Crystal record: MgRh4Ga3 (Cmmm)

MgRh4Ga3 was built from MgRh4Al3 (P4/mmm) by rearranging the Mg and Al atoms into a pattern of space group Cmmm, then replacing Al by Ga.

Method
VASP relaxed the cell in r2SCAN, with PBE PAW potentials (Mg, Ga_d, Rh_pv), a 450 eV cutoff, Gaussian smearing of 0.1 eV. A copy was also relaxed with the machine-learned potential PET-OMAD-S.

Computing times, on virtual CPUs of a shared Intel Xeon server
Method | k-points | One run
r2SCAN (VASP) | 8×8×14 | not given
r2SCAN (GPAW) | 8×8×14 | 5.5 min on 8 CPUs
PET-OMAD-S | n/a | under 1 s on 1 CPU
PBEsol+DMFT (w2dynamics) | 12×6×6 | not given
One run is the wall time to compute the 8-atom cell from scratch, at fixed geometry with those k-points, plus any analysis of its bands, orbitals and charges, which differs between methods. DMFT's k-points and times are for primitive cells, which can have fewer atoms, and one run covers its bands and all the iterations of its loop.

The density of states is a broadened average over interpolated bands, and can be 20% or more from the value at the Fermi level itself.

Properties
Method | Formation energy (eV/atom) | Volume per atom (Å³) | Bulk modulus (GPa) | Density of states at E_F (states/eV per atom)
r2SCAN | −0.778 | 13.73 | n/a | 0.18
PET-OMAD-S | −0.732 | 13.58 | 172 | n/a

It has no band gap in r2SCAN, and the states at the Fermi level are mainly Rh d. Dynamical mean-field theory (PBEsol+DMFT in w2dynamics; U = 4.5 eV and J = 0.67 eV on Rh d) describes the paramagnet at 600 K. Such results depend on U and J. The paramagnet is a Fermi liquid. It has a mass enhancement of 1.1 and no large unscreened d moment.

Stability
At 0 K, PET-OMAD-S finds no imaginary vibration in a supercell of 16 atoms.

Structure
The crystal is orthorhombic (Cmmm). Its primitive cell in extended XYZ format, in Å:
8
Lattice="-3.0199 -6.0317 0 -3.0199 6.0317 0 0 0 -3.0143" pbc="T T T"
Mg 0 0 0
Ga -3.02 0 0
Ga -3.02 3.095 0
Ga -3.02 -3.095 0
Rh -1.573 -1.553 -1.507
Rh -4.467 -1.553 -1.507
Rh -4.467 1.553 -1.507
Rh -1.573 1.553 -1.507